Relaxed structures: Mg2HgZn2Te5

Films of Mg2HgZn2Te5 with (100) faces were cut to different thicknesses. Each has the bulk's composition, and bare surfaces. Indices refer to the conventional cell of the ordered crystal (Imm2). The in-plane lattice was held at the bulk's, and all atoms relaxed.

Mg2HgZn2Te5 (Imm2), relaxed in PBEsol:
{"group": "Imm2", "cell": {"a": 4.446, "b": 22.219, "c": 6.333}, "sites": [["Hg", "2a", 0, 0, 0.5023], ["Mg", "4d", 0, 0.1995, 0.4993], ["Te", "2b", 0, 0.5, 0.7316], ["Te", "4d", 0, 0.1008, 0.7709], ["Te", "4d", 0, 0.3049, 0.7385], ["Zn", "4d", 0, 0.4021, 0.4994]]}

Mg2HgZn2Te5 (Imm2), relaxed in r2SCAN:
{"group": "Imm2", "cell": {"a": 4.476, "b": 22.357, "c": 6.38}, "sites": [["Hg", "2a", 0, 0, 0.5027], ["Mg", "4d", 0, 0.1997, 0.4987], ["Te", "2b", 0, 0.5, 0.73], ["Te", "4d", 0, 0.1015, 0.7701], ["Te", "4d", 0, 0.3043, 0.7402], ["Zn", "4d", 0, 0.4016, 0.4997]]}

Mg2HgZn2Te5 (Imm2), relaxed in r2SCAN+rVV10:
{"group": "Imm2", "cell": {"a": 4.452, "b": 22.244, "c": 6.348}, "sites": [["Hg", "2a", 0, 0, 0.4973], ["Mg", "4d", 0, 0.1998, 0.5009], ["Te", "2b", 0, 0.5, 0.2698], ["Te", "4d", 0, 0.1014, 0.2299], ["Te", "4d", 0, 0.3045, 0.26], ["Zn", "4d", 0, 0.4018, 0.5007]]}

The (100) surface of Mg2HgZn2Te5 (Imm2), 4.4 Å film, relaxed in HSE06:
20
Lattice="6.3796 0 0 0 22.4124 0 0 0 15.2232" pbc="T T F"
Te 4.911 8.923 6.098
Te 4.911 13.49 6.098
Te 5.132 0 6.445
Te 5.095 4.321 6.369
Te 5.095 18.091 6.369
Hg 6.164 11.206 7.08
Mg 6.089 6.728 7.257
Mg 6.089 15.684 7.257
Zn 6.168 2.187 7.431
Zn 6.168 20.226 7.431
Zn 2.978 9.019 7.793
Zn 2.978 13.393 7.793
Mg 2.899 4.478 7.966
Mg 2.899 17.935 7.966
Hg 2.975 0 8.143
Te 1.942 11.206 8.779
Te 1.905 6.885 8.854
Te 1.905 15.528 8.854
Te 1.721 2.283 9.125
Te 1.721 20.129 9.125

The (100) surface of Mg2HgZn2Te5 (Imm2), 4.4 Å film, relaxed in PBEsol:
20
Lattice="6.3326 0 0 0 22.219 0 0 0 15.2232" pbc="T T F"
Te 4.864 8.851 6.085
Te 4.864 13.368 6.085
Te 5.084 4.264 6.361
Te 5.084 17.955 6.361
Te 5.101 0 6.452
Hg 6.119 11.109 7.083
Mg 6.025 6.677 7.3
Mg 6.025 15.542 7.3
Zn 6.122 2.157 7.452
Zn 6.122 20.062 7.452
Zn 2.956 8.952 7.771
Zn 2.956 13.267 7.771
Mg 2.859 4.432 7.923
Mg 2.859 17.787 7.923
Hg 2.953 0 8.14
Te 1.935 11.109 8.771
Te 1.917 6.845 8.862
Te 1.917 15.374 8.862
Te 1.697 2.259 9.138
Te 1.697 19.96 9.138

The (100) surface of Mg2HgZn2Te5 (Imm2), 4.4 Å film, relaxed in r2SCAN:
20
Lattice="6.3802 0 0 0 22.3587 0 0 0 15.2232" pbc="T T F"
Te 4.901 8.904 6.092
Te 4.901 13.455 6.092
Te 5.156 0 6.441
Te 5.101 4.297 6.382
Te 5.101 18.062 6.382
Hg 6.172 11.179 7.094
Mg 6.078 6.715 7.265
Mg 6.078 15.643 7.265
Zn 6.17 2.174 7.443
Zn 6.17 20.185 7.443
Zn 2.98 9.005 7.78
Zn 2.98 13.353 7.78
Mg 2.888 4.464 7.959
Mg 2.888 17.895 7.959
Hg 2.982 0 8.129
Te 1.911 6.883 8.841
Te 1.966 11.179 8.782
Te 1.911 15.476 8.841
Te 1.71 2.276 9.132
Te 1.71 20.083 9.132

The (100) surface of Mg2HgZn2Te5 (Imm2), 4.4 Å film, relaxed in r2SCAN+rVV10:
20
Lattice="6.3479 0 0 0 22.2447 0 0 0 15.2232" pbc="T T F"
Te 4.874 8.864 6.084
Te 4.874 13.38 6.084
Te 5.133 0 6.425
Te 5.076 4.273 6.373
Te 5.076 17.972 6.373
Hg 6.146 11.122 7.106
Mg 6.043 6.685 7.271
Mg 6.043 15.559 7.271
Zn 6.14 2.161 7.444
Zn 6.14 20.084 7.444
Zn 2.966 8.961 7.779
Zn 2.966 13.283 7.779
Mg 2.869 4.437 7.952
Mg 2.869 17.808 7.952
Hg 2.972 0 8.117
Te 1.959 11.122 8.798
Te 1.902 6.849 8.85
Te 1.902 15.396 8.85
Te 1.7 2.258 9.139
Te 1.7 19.987 9.139

The (100) surface of Mg2HgZn2Te5 (Imm2), 6.7 Å film, relaxed in HSE06:
30
Lattice="6.3796 0 0 0 22.4124 0 0 0 17.4464" pbc="T T F"
Te 4.889 0 6.257
Te 4.838 4.342 6.307
Te 4.838 18.07 6.307
Te 4.706 8.911 6.363
Te 4.706 13.501 6.363
Mg 6.165 6.658 6.891
Mg 6.165 15.755 6.891
Zn 6.103 2.181 6.974
Hg 6.14 11.206 6.962
Zn 6.103 20.231 6.974
Hg 3.502 0 8.723
Te 1.669 2.234 8.723
Mg 3.424 4.443 8.723
Te 1.841 6.777 8.723
Zn 3.476 8.955 8.723
Te 1.94 11.206 8.723
Zn 3.476 13.457 8.723
Te 1.841 15.635 8.723
Mg 3.424 17.969 8.723
Te 1.669 20.178 8.723
Zn 6.103 2.181 10.472
Hg 6.14 11.206 10.484
Zn 6.103 20.231 10.472
Mg 6.165 6.658 10.555
Mg 6.165 15.755 10.555
Te 4.838 4.342 11.139
Te 4.706 8.911 11.083
Te 4.706 13.501 11.083
Te 4.838 18.07 11.139
Te 4.889 0 11.189

The (100) surface of Mg2HgZn2Te5 (Imm2), 6.7 Å film, relaxed in PBEsol:
30
Lattice="6.3326 0 0 0 22.219 0 0 0 17.4464" pbc="T T F"
Te 4.845 0 6.266
Te 4.801 4.279 6.301
Te 4.801 17.94 6.301
Te 4.649 8.848 6.375
Te 4.649 13.371 6.375
Mg 6.111 6.598 6.921
Mg 6.111 15.621 6.921
Zn 6.04 2.148 7.023
Hg 6.104 11.109 7.017
Zn 6.04 20.071 7.023
Hg 3.481 0 8.723
Te 1.656 2.21 8.723
Mg 3.423 4.401 8.723
Te 1.856 6.739 8.723
Zn 3.476 8.88 8.723
Te 1.966 11.109 8.723
Zn 3.476 13.339 8.723
Te 1.856 15.48 8.723
Mg 3.423 17.818 8.723
Te 1.656 20.009 8.723
Zn 6.04 2.148 10.423
Hg 6.104 11.109 10.429
Zn 6.04 20.071 10.423
Mg 6.111 6.598 10.526
Mg 6.111 15.621 10.526
Te 4.801 4.279 11.146
Te 4.649 8.848 11.071
Te 4.649 13.371 11.071
Te 4.801 17.94 11.146
Te 4.845 0 11.18

The (100) surface of Mg2HgZn2Te5 (Imm2), 6.7 Å film, relaxed in r2SCAN:
30
Lattice="6.3802 0 0 0 22.3587 0 0 0 17.4464" pbc="T T F"
Te 4.902 0 6.245
Te 4.841 4.316 6.311
Te 4.841 18.042 6.311
Te 4.696 8.887 6.368
Te 4.696 13.472 6.368
Mg 6.165 6.636 6.893
Mg 6.165 15.722 6.893
Zn 6.091 2.168 7
Hg 6.144 11.179 6.994
Zn 6.091 20.191 7
Hg 3.533 0 8.723
Te 1.659 2.222 8.723
Mg 3.416 4.429 8.723
Te 1.842 6.771 8.723
Zn 3.489 8.929 8.723
Te 1.974 11.179 8.723
Zn 3.489 13.43 8.723
Te 1.842 15.588 8.723
Mg 3.416 17.93 8.723
Te 1.659 20.137 8.723
Zn 6.091 2.168 10.447
Zn 6.091 20.191 10.447
Hg 6.144 11.179 10.453
Mg 6.165 6.636 10.554
Mg 6.165 15.722 10.554
Te 4.841 4.316 11.135
Te 4.696 8.887 11.079
Te 4.696 13.472 11.079
Te 4.841 18.042 11.135
Te 4.902 0 11.202

The (100) surface of Mg2HgZn2Te5 (Imm2), 6.7 Å film, relaxed in r2SCAN+rVV10:
30
Lattice="6.3479 0 0 0 22.2447 0 0 0 17.4464" pbc="T T F"
Te 4.87 0 6.242
Te 4.808 4.292 6.31
Te 4.808 17.953 6.31
Te 4.663 8.848 6.367
Te 4.663 13.396 6.367
Mg 6.135 6.605 6.889
Mg 6.135 15.639 6.889
Zn 6.061 2.155 7.007
Hg 6.118 11.122 7.009
Zn 6.061 20.09 7.007
Hg 3.535 0 8.723
Te 1.656 2.205 8.723
Mg 3.402 4.408 8.723
Te 1.833 6.742 8.723
Zn 3.48 8.882 8.723
Te 1.973 11.122 8.723
Zn 3.48 13.363 8.723
Te 1.833 15.503 8.723
Mg 3.402 17.836 8.723
Te 1.656 20.04 8.723
Zn 6.061 2.155 10.44
Hg 6.118 11.122 10.437
Zn 6.061 20.09 10.44
Mg 6.135 6.605 10.557
Mg 6.135 15.639 10.557
Te 4.808 4.292 11.136
Te 4.663 8.848 11.08
Te 4.663 13.396 11.08
Te 4.808 17.953 11.136
Te 4.87 0 11.205

The (100) surface of Mg2HgZn2Te5 (Imm2), 8.9 Å film, relaxed in HSE06:
40
Lattice="6.3796 0 0 0 22.4124 0 0 0 19.6697" pbc="T T F"
Te 4.679 8.904 6.24
Te 4.679 13.508 6.24
Te 4.956 0 6.291
Te 4.867 4.315 6.27
Te 4.867 18.097 6.27
Mg 6.059 6.666 7.014
Hg 6.044 11.206 6.966
Mg 6.059 15.746 7.014
Zn 6.083 2.191 7.137
Zn 6.083 20.221 7.137
Zn 3.329 8.988 8.491
Zn 3.329 13.425 8.491
Hg 3.358 0 8.58
Mg 3.348 4.45 8.572
Mg 3.348 17.962 8.572
Te 1.832 11.206 8.694
Te 1.786 6.788 8.767
Te 1.786 15.624 8.767
Te 1.626 2.255 8.897
Te 1.626 20.158 8.897
Te 4.816 8.951 10.772
Te 4.816 13.461 10.772
Te 4.976 4.418 10.903
Te 4.976 17.995 10.903
Te 5.022 0 10.976
Mg 0.159 6.756 11.098
Hg 0.168 11.206 11.089
Mg 0.159 15.656 11.098
Zn 0.139 2.219 11.179
Zn 0.139 20.194 11.179
Zn 2.894 9.015 12.532
Zn 2.894 13.397 12.532
Hg 2.854 0 12.703
Mg 2.869 4.54 12.655
Mg 2.869 17.872 12.655
Te 1.489 2.302 13.429
Te 1.677 6.891 13.4
Te 1.767 11.206 13.379
Te 1.677 15.521 13.4
Te 1.489 20.111 13.429

The (100) surface of Mg2HgZn2Te5 (Imm2), 8.9 Å film, relaxed in PBEsol:
40
Lattice="6.3326 0 0 0 22.219 0 0 0 19.6697" pbc="T T F"
Te 4.915 0 6.308
Te 4.844 4.256 6.262
Te 4.621 8.836 6.267
Te 4.621 13.383 6.267
Te 4.844 17.963 6.262
Hg 5.992 11.109 7.028
Mg 5.989 6.606 7.093
Mg 5.989 15.613 7.093
Zn 6.021 2.159 7.184
Zn 6.021 20.059 7.184
Zn 3.316 8.918 8.508
Zn 3.316 13.301 8.508
Hg 3.347 0 8.606
Mg 3.335 4.399 8.559
Mg 3.335 17.82 8.559
Te 1.838 11.109 8.712
Te 1.801 6.745 8.797
Te 1.801 15.474 8.797
Te 1.605 2.225 8.912
Te 1.605 19.994 8.912
Te 4.771 8.885 10.757
Te 4.771 13.334 10.757
Te 4.967 4.364 10.872
Te 4.967 17.855 10.872
Te 5.004 0 10.958
Mg 0.169 6.711 11.11
Hg 0.181 11.109 11.063
Mg 0.169 15.508 11.11
Zn 0.15 2.192 11.161
Zn 0.15 20.027 11.161
Zn 2.855 8.95 12.486
Zn 2.855 13.269 12.486
Hg 2.826 0 12.641
Mg 2.823 4.503 12.577
Mg 2.823 17.716 12.577
Te 1.455 2.274 13.402
Te 1.678 6.854 13.407
Te 1.748 11.109 13.362
Te 1.678 15.365 13.407
Te 1.455 19.945 13.402

The (100) surface of Mg2HgZn2Te5 (Imm2), 8.9 Å film, relaxed in r2SCAN:
40
Lattice="6.3802 0 0 0 22.3587 0 0 0 19.6697" pbc="T T F"
Te 4.66 8.882 6.248
Te 4.66 13.477 6.248
Te 4.975 0 6.284
Te 4.873 4.289 6.277
Te 4.873 18.07 6.277
Mg 6.056 6.649 7.014
Hg 6.036 11.179 7.001
Mg 6.056 15.71 7.014
Zn 6.075 2.177 7.16
Zn 6.075 20.182 7.16
Zn 3.336 8.964 8.5
Zn 3.336 13.395 8.5
Hg 3.377 0 8.585
Mg 3.349 4.438 8.577
Mg 3.349 17.921 8.577
Te 1.855 11.179 8.694
Te 1.787 6.781 8.762
Te 1.787 15.578 8.762
Te 1.618 2.248 8.9
Te 1.618 20.11 8.9
Te 4.808 8.931 10.77
Te 4.808 13.428 10.77
Te 4.977 4.398 10.908
Te 4.977 17.96 10.908
Te 5.045 0 10.976
Mg 0.159 6.741 11.092
Hg 0.187 11.179 11.085
Mg 0.159 15.617 11.092
Zn 0.146 2.215 11.17
Zn 0.146 20.143 11.17
Zn 2.885 9.002 12.51
Zn 2.885 13.356 12.51
Hg 2.846 0 12.669
Mg 2.865 4.53 12.655
Mg 2.865 17.828 12.655
Te 1.47 2.298 13.422
Te 1.683 6.891 13.392
Te 1.785 11.179 13.385
Te 1.683 15.468 13.392
Te 1.47 20.061 13.422

The (100) surface of Mg2HgZn2Te5 (Imm2), 8.9 Å film, relaxed in r2SCAN+rVV10:
40
Lattice="6.3479 0 0 0 22.2447 0 0 0 19.6697" pbc="T T F"
Te 4.628 8.842 6.244
Te 4.628 13.402 6.244
Te 4.946 0 6.288
Te 4.846 4.263 6.278
Te 4.846 17.981 6.278
Mg 6.024 6.619 7.019
Hg 6.004 11.122 7.024
Mg 6.024 15.625 7.019
Zn 6.044 2.163 7.178
Zn 6.044 20.081 7.178
Zn 3.325 8.917 8.498
Zn 3.325 13.327 8.498
Hg 3.371 0 8.594
Mg 3.332 4.416 8.575
Mg 3.332 17.828 8.575
Te 1.851 11.122 8.701
Te 1.778 6.75 8.771
Te 1.778 15.494 8.771
Te 1.614 2.233 8.913
Te 1.614 20.012 8.913
Te 4.788 8.889 10.757
Te 4.788 13.355 10.757
Te 4.952 4.372 10.899
Te 4.952 17.873 10.899
Te 5.025 0 10.969
Mg 0.158 6.706 11.095
Hg 0.197 11.122 11.076
Mg 0.158 15.539 11.095
Zn 0.151 2.205 11.171
Zn 0.151 20.04 11.171
Zn 2.87 8.959 12.491
Zn 2.87 13.286 12.491
Hg 2.83 0 12.645
Mg 2.85 4.503 12.651
Mg 2.85 17.742 12.651
Te 1.454 2.28 13.426
Te 1.672 6.859 13.391
Te 1.772 11.122 13.381
Te 1.672 15.386 13.391
Te 1.454 19.965 13.426
